Relaxed structures: Sc3AlC

One point defect at a time was put into Sc3AlC: C vacancy; Al-on-C antisite; C-on-Al antisite. The perfect cell has 40 atoms. Its lattice was held, and the atoms relaxed.

A neutral C vacancy in Sc3AlC (Pm-3m), 40-atom cell, relaxed in PBE (VASP):
{"group": "Pm-3m", "cell": {"a": 9.024}, "sites": [["Al", "8g", 0.2485, 0.2485, 0.2485], ["C", "1b", 0.5, 0.5, 0.5], ["C", "3c", 0, 0.5, 0.5], ["C", "3d", 0, 0, 0.5], ["Sc", "6e", 0, 0, 0.2553], ["Sc", "6f", 0.2498, 0.5, 0.5], ["Sc", "12h", 0, 0.2506, 0.5]]}

A neutral Al-on-C antisite in Sc3AlC (Pm-3m), 40-atom cell, relaxed in PBE (VASP):
{"group": "Pm-3m", "cell": {"a": 9.024}, "sites": [["Al", "1a", 0, 0, 0], ["Al", "8g", 0.2484, 0.2484, 0.2484], ["C", "1b", 0.5, 0.5, 0.5], ["C", "3c", 0, 0.5, 0.5], ["C", "3d", 0, 0, 0.5], ["Sc", "6e", 0, 0, 0.2697], ["Sc", "6f", 0.2506, 0.5, 0.5], ["Sc", "12h", 0, 0.2525, 0.5]]}

A neutral C-on-Al antisite in Sc3AlC (Pm-3m), 40-atom cell, relaxed in PBE (VASP):
{"group": "P4mm", "cell": {"a": 9.024, "c": 9.024}, "sites": [["Al", "1a", 0, 0, 0.0018], ["Al", "1a", 0, 0, 0.5019], ["Al", "1b", 0.5, 0.5, 0.4901], ["Al", "2c", 0, 0.5, 0.0022], ["Al", "2c", 0, 0.5, 0.5028], ["C", "1b", 0.5, 0.5, 0.8643], ["C", "4d", 0.2489, 0.2489, 0.7514], ["C", "4d", 0.2518, 0.2518, 0.2502], ["Sc", "4d", 0.2466, 0.2466, 0.5037], ["Sc", "4d", 0.2523, 0.2523, 0.0011], ["Sc", "4e", 0, 0.2495, 0.2499], ["Sc", "4e", 0, 0.2519, 0.7549], ["Sc", "4f", 0.2446, 0.5, 0.2631], ["Sc", "4f", 0.2607, 0.5, 0.7546]]}
